Relaxed structures: Cu2ZnSnSe4

In Cu2ZnSnSe4, one Sn atom in 4 was replaced by Li or Pt. All runs used one cell of 32 atoms, in which the atoms and the lattice relaxed.

Cu2ZnSnSe4 (I-42m), relaxed in LC-ωPBE:
{"group": "I-42m", "cell": {"a": 5.605, "c": 11.362}, "sites": [["Cu", "4d", 0, 0.5, 0.25], ["Se", "8i", 0.2442, 0.2442, 0.1303], ["Sn", "2b", 0, 0, 0.5], ["Zn", "2a", 0, 0, 0]]}

Li substituting for Sn in Cu2ZnSnSe4 (I-42m), 1 in 4, spin-polarized, relaxed in r2SCAN:
{"group": "I-4m2", "cell": {"a": 7.967, "c": 22.915}, "sites": [["Cu", "16j", 0.2432, 0.2537, 0.1223], ["Li", "2a", 0, 0, 0], ["Se", "8i", 0, 0.238, 0.3163], ["Se", "8i", 0, 0.243, 0.819], ["Se", "8i", 0, 0.2485, 0.0645], ["Se", "8i", 0, 0.2617, 0.5661], ["Sn", "2b", 0, 0, 0.5], ["Sn", "2c", 0, 0.5, 0.25], ["Sn", "2d", 0, 0.5, 0.75], ["Zn", "4e", 0, 0, 0.2475], ["Zn", "4f", 0, 0.5, 0.0078]]}

Li substituting for Sn in Cu2ZnSnSe4 (I-42m), 1 in 4, spin-polarized, relaxed in PBEsol (doubtful):
{"group": "I-4m2", "cell": {"a": 7.935, "c": 22.585}, "sites": [["Cu", "16j", 0.2442, 0.2532, 0.1225], ["Li", "2a", 0, 0, 0], ["Se", "8i", 0, 0.2368, 0.3179], ["Se", "8i", 0, 0.2411, 0.82], ["Se", "8i", 0, 0.2479, 0.0648], ["Se", "8i", 0, 0.2642, 0.5668], ["Sn", "2b", 0, 0, 0.5], ["Sn", "2c", 0, 0.5, 0.25], ["Sn", "2d", 0, 0.5, 0.75], ["Zn", "4e", 0, 0, 0.2479], ["Zn", "4f", 0, 0.5, 0.0078]]}

Li substituting for Sn in Cu2ZnSnSe4 (I-42m), 1 in 4, spin-polarized, relaxed in r2SCAN+rVV10:
{"group": "I-4m2", "cell": {"a": 7.923, "c": 22.814}, "sites": [["Cu", "16j", 0.2432, 0.2537, 0.1223], ["Li", "2a", 0, 0, 0], ["Se", "8i", 0, 0.2376, 0.3165], ["Se", "8i", 0, 0.2426, 0.8191], ["Se", "8i", 0, 0.2476, 0.0642], ["Se", "8i", 0, 0.2623, 0.5662], ["Sn", "2b", 0, 0, 0.5], ["Sn", "2c", 0, 0.5, 0.25], ["Sn", "2d", 0, 0.5, 0.75], ["Zn", "4e", 0, 0, 0.2475], ["Zn", "4f", 0, 0.5, 0.0077]]}

Pt substituting for Sn in Cu2ZnSnSe4 (I-42m), 1 in 4, relaxed in r2SCAN:
{"group": "I-4m2", "cell": {"a": 8.056, "c": 22.359}, "sites": [["Cu", "16j", 0.241, 0.2504, 0.1221], ["Pt", "2a", 0, 0, 0], ["Se", "8i", 0, 0.2391, 0.818], ["Se", "8i", 0, 0.2432, 0.3191], ["Se", "8i", 0, 0.2504, 0.0616], ["Se", "8i", 0, 0.2591, 0.5676], ["Sn", "2b", 0, 0, 0.5], ["Sn", "2c", 0, 0.5, 0.25], ["Sn", "2d", 0, 0.5, 0.75], ["Zn", "4e", 0, 0, 0.2511], ["Zn", "4f", 0, 0.5, 0.0016]]}

Pt substituting for Sn in Cu2ZnSnSe4 (I-42m), 1 in 4, relaxed in PBEsol:
{"group": "I-4m2", "cell": {"a": 8.013, "c": 22.14}, "sites": [["Cu", "16j", 0.2423, 0.2498, 0.1224], ["Pt", "2a", 0, 0, 0], ["Se", "8i", 0, 0.2368, 0.8187], ["Se", "8i", 0, 0.2419, 0.3204], ["Se", "8i", 0, 0.2491, 0.0623], ["Se", "8i", 0, 0.2618, 0.5683], ["Sn", "2b", 0, 0, 0.5], ["Sn", "2c", 0, 0.5, 0.25], ["Sn", "2d", 0, 0.5, 0.75], ["Zn", "4e", 0, 0, 0.2517], ["Zn", "4f", 0, 0.5, 0.0022]]}

Pt substituting for Sn in Cu2ZnSnSe4 (I-42m), 1 in 4, relaxed in r2SCAN+rVV10:
{"group": "I-4m2", "cell": {"a": 8.021, "c": 22.224}, "sites": [["Cu", "16j", 0.2411, 0.2503, 0.1222], ["Pt", "2a", 0, 0, 0], ["Se", "8i", 0, 0.2385, 0.8181], ["Se", "8i", 0, 0.2428, 0.3193], ["Se", "8i", 0, 0.2508, 0.0617], ["Se", "8i", 0, 0.2596, 0.5678], ["Sn", "2b", 0, 0, 0.5], ["Sn", "2c", 0, 0.5, 0.25], ["Sn", "2d", 0, 0.5, 0.75], ["Zn", "4e", 0, 0, 0.2512], ["Zn", "4f", 0, 0.5, 0.0015]]}
